Orthorhombic Pt5IrGe2Si from first principles

This crystal was modelled from Pt5PdGe2Si (Amm2; itself made from Pt2Ge by substitution) by replacing Pd by Ir.

Method
We optimised the atoms and lattice with plane-wave PBEsol in our DFT code, keeping the symmetry. For comparison we relaxed it with the hybrid HSE06 (our DFT code).

Computing times, on virtual CPUs of a shared AMD EPYC server
Method | k-points | One run
PBEsol (our DFT code) | 9×6×6 | 88 s on 1 CPU
r2SCAN (our DFT code) | 9×6×6 | 2.3 min on 1 CPU
OFR2 (VASP) | 9×6×6 | not given
HSE06 (our DFT code) | 9×6×6 | 82 s on 8 CPUs
One run is the wall time to compute the 9-atom cell from scratch, at fixed geometry with those k-points, plus any analysis of its bands, orbitals and charges, which differs between methods.

The resistivity is only the part that phonons cause in a perfect, ordered crystal, by the Boltzmann equation with harmonic phonons and no thermal expansion. In tests, half of 74 compounds measured 1.1 to 2 times r2SCAN's value, or 1.2 to 2.1 times PBEsol's, in part from their defects. A quarter measured more, carbides often several times as much, and a few about a third less than was computed. Spin-orbit coupling is left out, and can matter with Ir or Pt: in tests with Ta, W, Re, Ir and Pt, leaving it out put the resistivity 4 to 36% low. The mean over directions is the inverse of the mean conductivity, and is near a polycrystal's value. HSE06 tends to make a metal's bands too wide and its moments too large, so a GGA is often nearer to measurement.

Structure
The crystal is orthorhombic (Amm2). Its primitive cell in JSON:
{"lattice_angstrom": [[3.7052, 0.0, 0.0], [0.0, 5.195, 3.5108], [0.0, -5.195, 3.5108]], "species": ["Si", "Ge", "Ge", "Ir", "Pt", "Pt", "Pt", "Pt", "Pt"], "fractional": [[0.5, 0.996, 0.996], [0.0, 0.6624, 0.3699], [0.0, 0.3699, 0.6624], [0.5, 0.6381, 0.6381], [0.5, 0.3744, 0.9572], [0.5, 0.9572, 0.3744], [0.0, 0.0201, 0.7385], [0.0, 0.7385, 0.0201], [0.0, 0.2436, 0.2436]]}

Stability
At 0 K, PBEsol finds no imaginary vibration in a supercell of 144 atoms.

Properties
Formation energy (eV/atom): PBEsol gives −0.399, HSE06 gives −0.547
Volume per atom (Å³): PBEsol gives 15.02, HSE06 gives 15.05
Resistivity from phonons at 300 K (mean over directions), in μΩ cm: PBEsol gives 37.6
Bulk modulus (GPa): PBEsol gives 210

It has no band gap in PBEsol. It has none in HSE06 either.